Relaxed structures: Cd5Hg2Te7

In Cd5Hg2Te7, every Te atom was replaced by S or Se. Each began in the structure of Cd5Hg2Te7, and the atoms and the lattice relaxed within its symmetry.

Cd5Hg2S7 (R3m), relaxed in r2SCAN (VASP):
{"group": "R3m", "cell": {"a": 4.174, "c": 71.434}, "sites": [["Cd", "3a", 0, 0, 0.1428], ["Cd", "3a", 0, 0, 0.2859], ["Cd", "3a", 0, 0, 0.4287], ["Cd", "3a", 0, 0, 0.7147], ["Cd", "3a", 0, 0, 0.8569], ["Hg", "3a", 0, 0, 0], ["Hg", "3a", 0, 0, 0.5712], ["S", "3a", 0, 0, 0.1071], ["S", "3a", 0, 0, 0.2501], ["S", "3a", 0, 0, 0.393], ["S", "3a", 0, 0, 0.5352], ["S", "3a", 0, 0, 0.679], ["S", "3a", 0, 0, 0.8212], ["S", "3a", 0, 0, 0.9641]]}

Cd5Hg2Se7 (R3m), relaxed in PBEsol (VASP):
{"group": "R3m", "cell": {"a": 4.322, "c": 73.933}, "sites": [["Cd", "3a", 0, 0, 0.1431], ["Cd", "3a", 0, 0, 0.2853], ["Cd", "3a", 0, 0, 0.5713], ["Cd", "3a", 0, 0, 0.7142], ["Cd", "3a", 0, 0, 0.8572], ["Hg", "3a", 0, 0, 0.4288], ["Hg", "3a", 0, 0, 0.9999], ["Se", "3a", 0, 0, 0.0359], ["Se", "3a", 0, 0, 0.1788], ["Se", "3a", 0, 0, 0.321], ["Se", "3a", 0, 0, 0.4647], ["Se", "3a", 0, 0, 0.607], ["Se", "3a", 0, 0, 0.7499], ["Se", "3a", 0, 0, 0.8929]]}
